Crystal record: ZnGe2O5 (C2/c)

ZnGe2O5 was built from CaGe2O5 (C2/c) by replacing Ca by Zn.

We optimised the atoms and lattice with plane-wave HSE06 in our DFT code, keeping the symmetry. We then ran the hybrid DD-RSH-CAM (VASP) on the result. For comparison we relaxed it with r2SCAN (our DFT code) and the machine-learned potential SevenNet-0.

Computing times, on virtual CPUs of a shared AMD EPYC server
Method | k-points | One run
HSE06 (our DFT code) | 5×5×4 | 1.8 min on 4 CPUs
r2SCAN (our DFT code) | 5×5×4 | 54 s on 1 CPU
r2SCAN (our DFT code, second run) | 5×5×4 | 36 s on 1 CPU
DD-RSH-CAM (VASP) | 3×3×2 | not given
HSE06+BSE (VASP) | 5×5×4 | not given
SevenNet-0 | n/a | under 1 s on 1 CPU
One run is the wall time to compute the 16-atom cell from scratch, at fixed geometry with those k-points, plus any analysis of its bands, orbitals and charges, which differs between methods. One run of DD-RSH-CAM (VASP) leaves out the run for its permittivity. The time of a method with +BSE in its name includes its semilocal bands and screening, but not the run whose gap it borrows.

DD-RSH-CAM is a range-separated dielectric-dependent hybrid on PBE, with full exact exchange at short range and a share 1/ε∞ at long range. Its range is here the published mean, and isn't fitted. By the cell's electronic permittivity in r2SCAN, 1/ε∞ is 27.9%.

The crystal is monoclinic (C2/c). Its primitive cell in POSCAR format:
ZnGe2O5
1.0
3.6131 -4.057 -0.1266
3.6131 4.057 -0.1266
-3.2367 0 6.2862
O Zn Ge
10 2 4
Direct
0.9348 0.0652 0.75
0.0652 0.9348 0.25
0.7695 0.2325 0.0457
0.2305 0.7675 0.9543
0.7675 0.2305 0.4543
0.2325 0.7695 0.5457
0.6958 0.702 0.35
0.3042 0.298 0.65
0.298 0.3042 0.15
0.702 0.6958 0.85
0.6967 0.3033 0.75
0.3033 0.6967 0.25
0 0 0.5
0 0 0
0.3504 0.6496 0.75
0.6496 0.3504 0.25

Zn has 5 O at 1.93 to 2.17 Å.

At 0 K, HSE06 finds no imaginary vibration at the zone centre.

Property | Method and value
Band gap (eV) | HSE06 gives 3.92, r2SCAN gives 2.66, DD-RSH-CAM gives 5.85
Formation energy (eV/atom) | HSE06 gives −1.644, r2SCAN gives −1.743, SevenNet-0 gives −1.598
Volume per atom (Å³) | HSE06 gives 11.31, r2SCAN gives 11.28, SevenNet-0 gives 11.80
Bulk modulus (GPa) | SevenNet-0 gives 145
Harmonic-mean electron mass (m_e) | r2SCAN gives 0.282
Shear modulus (GPa) | SevenNet-0 gives 56
Debye temperature from elasticity (K) | SevenNet-0 gives 487

In HSE06 the gap is indirect. Excitons were added by the Bethe-Salpeter equation (HSE06+BSE, in VASP), on r2SCAN bands moved rigidly to the gap of HSE06. The equation's k-mesh and limited bands can put its refractive index 5% off, or 10% near the absorption edge. HSE06's gap is often 1 to 3 eV too narrow in a wide-gap crystal, and about 1 eV in a thin film, which puts the excitons too low by as much, and an index up to 15% too high. In HSE06+BSE, the mean refractive index at 589 nm is 1.91.